Relaxed structures: Cd3InAlO6

In Cd3InAlO6 at 10 GPa, every Al atom was replaced by Sc or Ga. Each began in the structure of Cd3InAlO6, and the atoms and the lattice relaxed at 10 GPa within its symmetry.

Cd3InAlO6 (R3m), at 10 GPa, relaxed in PBEsol (Quantum ESPRESSO):
{"group": "R3m", "cell": {"a": 3.342, "c": 44.669}, "sites": [["Al", "3a", 0, 0, 0.0022], ["Cd", "3a", 0, 0, 0.2696], ["Cd", "3a", 0, 0, 0.7346], ["Cd", "3a", 0, 0, 0.8689], ["In", "3a", 0, 0, 0.1351], ["O", "3a", 0, 0, 0.0871], ["O", "3a", 0, 0, 0.1824], ["O", "3a", 0, 0, 0.3173], ["O", "3a", 0, 0, 0.6864], ["O", "3a", 0, 0, 0.8002], ["O", "3a", 0, 0, 0.9162]]}

Cd3InAlO6 (R3m), at 10 GPa, relaxed in PBE (SIESTA):
{"group": "R3m", "cell": {"a": 3.412, "c": 44.923}, "sites": [["Al", "3a", 0, 0, 0.9979], ["Cd", "3a", 0, 0, 0.1312], ["Cd", "3a", 0, 0, 0.2651], ["Cd", "3a", 0, 0, 0.7309], ["In", "3a", 0, 0, 0.8648], ["O", "3a", 0, 0, 0.0835], ["O", "3a", 0, 0, 0.1999], ["O", "3a", 0, 0, 0.3138], ["O", "3a", 0, 0, 0.6827], ["O", "3a", 0, 0, 0.8169], ["O", "3a", 0, 0, 0.9133]]}

Cd3InScO6 (R3m), at 10 GPa, relaxed in PBEsol (Quantum ESPRESSO):
{"group": "R3m", "cell": {"a": 3.432, "c": 44.079}, "sites": [["Cd", "3a", 0, 0, 0.2668], ["Cd", "3a", 0, 0, 0.7368], ["Cd", "3a", 0, 0, 0.8675], ["In", "3a", 0, 0, 0.1354], ["O", "3a", 0, 0, 0.0875], ["O", "3a", 0, 0, 0.1833], ["O", "3a", 0, 0, 0.315], ["O", "3a", 0, 0, 0.6884], ["O", "3a", 0, 0, 0.8017], ["O", "3a", 0, 0, 0.9157], ["Sc", "3a", 0, 0, 0.0019]]}

Cd3InScO6 (R3m), at 10 GPa, relaxed in PBE (SIESTA):
{"group": "R3m", "cell": {"a": 3.499, "c": 44.247}, "sites": [["Cd", "3a", 0, 0, 0.2664], ["Cd", "3a", 0, 0, 0.7368], ["Cd", "3a", 0, 0, 0.8675], ["In", "3a", 0, 0, 0.1355], ["O", "3a", 0, 0, 0.0869], ["O", "3a", 0, 0, 0.1841], ["O", "3a", 0, 0, 0.315], ["O", "3a", 0, 0, 0.688], ["O", "3a", 0, 0, 0.802], ["O", "3a", 0, 0, 0.9162], ["Sc", "3a", 0, 0, 0.0016]]}

Cd3InGaO6 (R3m), at 10 GPa, relaxed in PBEsol (Quantum ESPRESSO):
{"group": "R3m", "cell": {"a": 3.382, "c": 44.399}, "sites": [["Cd", "3a", 0, 0, 0.2684], ["Cd", "3a", 0, 0, 0.7354], ["Cd", "3a", 0, 0, 0.8683], ["Ga", "3a", 0, 0, 0.0019], ["In", "3a", 0, 0, 0.1351], ["O", "3a", 0, 0, 0.0873], ["O", "3a", 0, 0, 0.1828], ["O", "3a", 0, 0, 0.3163], ["O", "3a", 0, 0, 0.6872], ["O", "3a", 0, 0, 0.8013], ["O", "3a", 0, 0, 0.916]]}

Cd3InGaO6 (R3m), at 10 GPa, relaxed in PBE (SIESTA):
{"group": "R3m", "cell": {"a": 3.456, "c": 44.605}, "sites": [["Cd", "3a", 0, 0, 0.132], ["Cd", "3a", 0, 0, 0.2642], ["Cd", "3a", 0, 0, 0.7324], ["Ga", "3a", 0, 0, 0.9983], ["In", "3a", 0, 0, 0.8648], ["O", "3a", 0, 0, 0.0838], ["O", "3a", 0, 0, 0.1983], ["O", "3a", 0, 0, 0.3129], ["O", "3a", 0, 0, 0.6839], ["O", "3a", 0, 0, 0.8164], ["O", "3a", 0, 0, 0.9131]]}
